Computed properties of PbCdZn2Se4 (I-4)

The starting structure is that of CdZnTe2 (I-42d), with Te replaced by Se and half of the Cd replaced by Pb in one ordered arrangement.

How was it computed?
We optimised the atoms and lattice with plane-wave HSE06 in our DFT code, keeping the symmetry. We then ran r2SCAN+SOC (our DFT code) on the result. For comparison we relaxed it with r2SCAN (our DFT code).

Computing times, on virtual CPUs of a shared AMD EPYC server
Method | k-points | One run
HSE06 (our DFT code) | 6×6×6 | 68 s on 8 CPUs
r2SCAN (our DFT code) | 6×6×6 | 1.7 min on 1 CPU
r2SCAN+SOC (our DFT code) | 6×6×6 | 86 s on 2 CPUs
HISS (our DFT code) | 3×3×3 | 71 s on 1 CPU
One run is the wall time to compute the 8-atom cell from scratch, at fixed geometry with those k-points, plus any analysis of its bands, orbitals and charges, which differs between methods.

Where are the atoms?
data_PbCdZn2Se4
_symmetry_space_group_name_H-M 'I-4'
_symmetry_Int_Tables_number 82
_cell_length_a 6.181
_cell_length_b 6.181
_cell_length_c 11.789
_cell_angle_alpha 90
_cell_angle_beta 90
_cell_angle_gamma 90
loop_
_atom_site_label
_atom_site_fract_x
_atom_site_fract_y
_atom_site_fract_z
Zn1 0 0.5 0.25
Zn2 0 0 0
Se1 0.231 0.2948 0.3841
Cd1 0 0 0.5
Pb1 0.5 0 0.25

What does the calculation predict?
Property | HSE06 | r2SCAN | r2SCAN+SOC
Band gap (eV) | 1.58 | 1.19 | 1.18
Formation energy (eV/atom) | −0.680 | −0.679 | n/a
Volume per atom (Å³) | 28.14 | 27.76 | n/a
Harmonic-mean electron mass (m_e) | n/a | 0.297 | 0.319
Harmonic-mean hole mass (m_e) | n/a | 0.69 | 0.83

In HSE06 the gap is indirect. vdW-DF2 typically makes a semiconductor's gap 1.0 eV too narrow. VdW-DF2 in the program VASP disagrees on the band gap, giving 0.77 eV. PBEsol in our DFT code disagrees on the formation energy, giving −0.503 eV/atom.

What is known of its stability?
At 0 K, PBEsol in our DFT code finds no imaginary vibration at the zone centre, though the machine-learned potential MACE-MPA-0+D3(BJ) finds almost no stiffness against one strain.